Orthorhombic W5TaMo3 from first principles

This crystal was derived from W5Mo4 (I4/mmm) by replacing 25% of the Mo by Ta in an ordered pattern.

VASP relaxed the cell in r2SCAN, with PBE PAW potentials (Mo_sv, Ta_pv, W_sv), a 450 eV cutoff, Gaussian smearing of 0.1 eV. That geometry also served for OFR2 (VASP). A copy was also relaxed with PBEsol (VASP) and the machine-learned potential MACE-MPA-0.

Computing times, on virtual CPUs of a shared AMD EPYC server
Method | k-points | One run
r2SCAN (VASP) | 11×11×11 | 4.7 min on 16 CPUs
PBEsol (VASP) | 11×11×11 | 3.7 min on 8 CPUs
OFR2 (VASP) | 11×11×11 | 4.8 min on 8 CPUs
MACE-MPA-0 | n/a | under 1 s on 1 CPU
One run is the wall time to compute the 9-atom cell from scratch, at fixed geometry with those k-points, plus any analysis of its bands, orbitals and charges, which differs between methods.

OFR2 is an orbital-free form of r2SCAN, made for metals, which takes the density's Laplacian in place of the kinetic energy density. The density of states is a broadened average over interpolated bands, and can be 20% or more from the value at the Fermi level itself.

The crystal is orthorhombic (Imm2). Its primitive cell in POSCAR format:
W5TaMo3
1.0
0 -3.1802 0
0.0004 -1.5901 6.7442
-6.7442 1.5901 -0.0004
Ta Mo W
1 3 5
Direct
0.6656 0.3344 0.6656
0.3326 0.6674 0.3326
0.9981 0.6704 0.6667
0.9981 0.3333 0.3296
0.0004 0.9996 0.0004
0.6668 0.9991 0.3328
0.3357 0.9954 0.6668
0.3357 0.3332 0.0046
0.6668 0.6672 0.0009

Formation energy (eV/atom): r2SCAN gives −0.059, PBEsol gives −0.059, MACE-MPA-0 gives −0.062
Volume per atom (Å³): r2SCAN gives 16.07, PBEsol gives 15.78, MACE-MPA-0 gives 16.15
Bulk modulus (GPa): MACE-MPA-0 gives 343
Density of states within 0.4 eV of E_F (states/eV per atom): r2SCAN gives 0.42, PBEsol gives 0.47, OFR2 gives 0.46

It has no band gap in r2SCAN, and the states at the Fermi level are mainly W d and Mo d.

At 0 K, MACE-MPA-0 finds no imaginary vibration in a supercell of 18 atoms. Its r2SCAN energy of mixing from W5Mo4 and W5Ta4 in the I4/mmm structure is −40 meV/atom.